Relaxed structures: GeSSe

One point defect at a time was put into a sheet of GeSSe: Se-on-S antisite; Ge vacancy. The perfect cell has 48 atoms. Its lattice was held, and the atoms relaxed.

A neutral Se-on-S antisite in a sheet of GeSSe, 48-atom cell, relaxed in PBE:
48
Lattice="14.1639 0 0 -7.082 12.2663 0 0 0 15.9016" pbc="T T F"
Se 0.008 0.005 6.519
Se 3.533 0.005 6.519
Se 7.079 0.001 6.484
Se 10.626 0.001 6.484
Se -1.77 3.066 6.495
Se 1.771 3.057 6.519
Se 5.311 3.066 6.495
Se 8.852 3.068 6.487
Se 0.001 6.13 6.484
Se 3.54 6.13 6.484
Se 7.083 6.132 6.487
Se 10.621 6.132 6.487
Se -5.311 9.2 6.495
Se -1.773 9.202 6.484
Se 1.77 9.2 6.479
Se 5.314 9.202 6.484
Ge 7.089 2.042 8.018
Ge 10.616 2.042 8.018
Ge -0.028 2.06 8.043
Ge 3.569 2.06 8.043
Ge -1.772 5.118 8.018
Ge 1.77 5.114 8.017
Ge 5.313 5.118 8.018
Ge 8.852 5.111 8.019
Ge -3.535 8.172 8.018
Ge 0 8.178 8.004
Ge 3.541 8.178 8.004
Ge 7.076 8.172 8.018
Ge -5.311 11.212 8.043
Ge -1.768 11.242 8.017
Ge 1.771 11.244 8.004
Ge 5.309 11.242 8.017
S 5.342 1.026 9.406
S 8.852 1.019 9.391
S 12.363 1.026 9.406
S -0.019 4.114 9.406
S 3.56 4.114 9.406
S 7.085 4.091 9.395
S 10.62 4.091 9.395
S -1.768 7.157 9.391
S 1.77 7.159 9.388
S 5.309 7.157 9.391
S 8.852 7.151 9.395
S -3.529 10.193 9.406
S 0.003 10.22 9.388
S 3.538 10.22 9.388
S 7.07 10.193 9.406
Se 1.771 1.022 9.582

A neutral Ge vacancy in a sheet of GeSSe, 48-atom cell, relaxed in PBE:
47
Lattice="14.1639 0 0 -7.082 12.2663 0 0 0 15.9016" pbc="T T F"
Se 0 0.667 5.524
Se -1.192 2.733 5.524
Se 1.192 2.733 5.524
Se 3.508 0.019 6.534
Se 7.082 0 6.536
Se 10.656 0.019 6.534
Se 0 6.095 6.534
Se 7.082 6.133 6.488
Se -1.771 9.2 6.536
Se 1.771 9.2 6.536
Se 5.208 3.04 6.559
Se 8.956 3.04 6.559
Se -3.466 6.056 6.559
Se 3.466 6.056 6.559
Se -5.341 9.303 6.559
Se 5.341 9.303 6.559
Ge 5.306 5.108 8.025
Ge 8.858 5.108 8.025
Ge 7.082 8.184 8.025
Ge 7.082 2.052 8.063
Ge -3.547 8.174 8.063
Ge 0 8.228 8.075
Ge 3.547 8.174 8.063
Ge -1.727 11.219 8.075
Ge 1.727 11.219 8.075
Ge 3.634 1.896 8.279
Ge 10.53 1.896 8.279
Ge -1.689 5.266 8.279
Ge 1.689 5.266 8.279
Ge -5.136 11.238 8.279
Ge 5.136 11.238 8.279
S 1.74 1.04 9.271
S 12.424 1.04 9.271
S 0 4.054 9.271
S 3.448 4.035 9.421
S 10.715 4.035 9.421
S 7.082 4.075 9.421
S 5.299 7.162 9.421
S 8.865 7.162 9.421
S 7.082 10.329 9.421
S 5.376 0.986 9.517
S 8.788 0.986 9.517
S -1.771 7.229 9.517
S 1.771 7.229 9.517
S -3.477 10.184 9.517
S 0 10.222 9.478
S 3.477 10.184 9.517
